Pd2Sn3 (P63/mmc)

The starting structure is a calculated one from the Alexandria database (agm002179469).

Method
Structure relaxed by r2SCAN in our DFT code. Relaxed separately: PBEsol (our DFT code), the machine-learned potential PET-OMat-S and mBEEF (VASP).

Computing times, on virtual CPUs of a shared AMD EPYC server
Method | k-points | One run
r2SCAN (our DFT code) | 9×9×3 | 47 s on 1 CPU
r2SCAN (VASP) | 9×9×3 | not given
PBEsol (our DFT code) | 9×9×3 | 31 s on 1 CPU
r2SCAN+SOC (our DFT code) | 9×9×3 | 69 s on 2 CPUs
mBEEF (VASP) | 9×9×3 | not given
HSE06 (our DFT code) | 9×9×3 | 62 s on 12 CPUs
HISS (our DFT code) | 9×9×3 | 58 s on 12 CPUs
PET-OMat-S | n/a | under 1 s on 1 CPU
PBEsol+DMFT (w2dynamics) | 10×10×2 | not given
One run is the wall time to compute the 10-atom cell from scratch, at fixed geometry with those k-points, plus any analysis of its bands, orbitals and charges, which differs between methods. DMFT's k-points and times are for primitive cells, which can have fewer atoms, and one run covers its bands and all the iterations of its loop.

mBEEF is a meta-GGA that was fitted to molecules, solids and adsorption together. The density of states is a broadened average over interpolated bands, and can be 20% or more from the value at the Fermi level itself.

Structure
The crystal is hexagonal (P63/mmc). Its primitive cell in extended XYZ format, in Å:
10
Lattice="4.3508 0 0 -2.1754 3.7679 0 0 0 13.1256" pbc="T T T"
Pd 0 2.512 1.899
Pd 2.175 1.256 11.226
Pd 2.175 1.256 8.462
Pd 0 2.512 4.663
Sn 0 0 3.281
Sn 0 0 9.844
Sn 0 2.512 7.475
Sn 2.175 1.256 5.65
Sn 2.175 1.256 0.913
Sn 0 2.512 12.213

Stability
At 0 K, PBEsol finds no imaginary vibration at the zone centre.

Properties
Property | Method and value
Formation energy (eV/atom) | r2SCAN gives −0.407, PBEsol gives −0.482, PET-OMat-S gives −0.423, mBEEF gives −0.547
Volume per atom (Å³) | r2SCAN gives 21.52, PBEsol gives 21.15, PET-OMat-S gives 22.19, mBEEF gives 21.04
Bulk modulus (GPa) | PBEsol gives 103, PET-OMat-S gives 83
Density of states at E_F (states/eV per atom) | r2SCAN gives 0.31, PBEsol gives 0.33, mBEEF gives 0.30
Shear modulus (GPa) | PBEsol gives 33, PET-OMat-S gives 22
Debye temperature from elasticity (K) | PBEsol gives 233, PET-OMat-S gives 192
Highest phonon at Γ (cm⁻¹) | PBEsol gives 188, PET-OMat-S gives 165

It has no band gap in r2SCAN, and the states at the Fermi level are mainly Sn p and Pd d. It has none in HSE06 or HISS either. Dynamical mean-field theory (PBEsol+DMFT in w2dynamics; U = 5.1 eV and J = 0.7 eV on Pd d) describes the paramagnet at 600 K. Such results depend on U and J. The paramagnet is a Fermi liquid. It has a mass enhancement of 1.0 and no large unscreened d moment.